Relaxed structures: TiSn2Se6

Biaxial strain was applied to TiSn2Se6 in the (0001) plane. Positive strain is tensile. The atoms and the rest of the lattice relaxed, so that the only stress is the imposed one.

TiSn2Se6 (R-3), -0.5% biaxial strain in the (0001) plane, relaxed in PBE+D3(BJ) (GPAW):
{"group": "R-3", "cell": {"a": 6.543, "c": 17.345}, "sites": [["Se", "18f", 0.0009, 0.3165, 0.9108], ["Sn", "6c", 0, 0, 0.3336], ["Ti", "3a", 0, 0, 0]]}

TiSn2Se6 (R-3), -1% biaxial strain in the (0001) plane, relaxed in PBE+D3(BJ) (GPAW):
{"group": "R-3", "cell": {"a": 6.51, "c": 17.458}, "sites": [["Se", "18f", 0.0008, 0.6841, 0.9109], ["Sn", "6c", 0, 0, 0.3336], ["Ti", "3a", 0, 0, 0]]}

TiSn2Se6 (R-3), -1.5% biaxial strain in the (0001) plane, relaxed in PBE+D3(BJ) (GPAW):
{"group": "R-3", "cell": {"a": 6.477, "c": 17.573}, "sites": [["Se", "18f", 0.0008, 0.3169, 0.9109], ["Sn", "6c", 0, 0, 0.3336], ["Ti", "3a", 0, 0, 0]]}

TiSn2Se6 (R-3), -1.5% biaxial strain in the (0001) plane, other dimensions held, relaxed in PBE+D3(BJ) (GPAW) (doubtful):
{"group": "R-3", "cell": {"a": 6.477, "c": 17.218}, "sites": [["Se", "18f", 0.0009, 0.3165, 0.9095], ["Sn", "6c", 0, 0, 0.3337], ["Ti", "3a", 0, 0, 0]]}
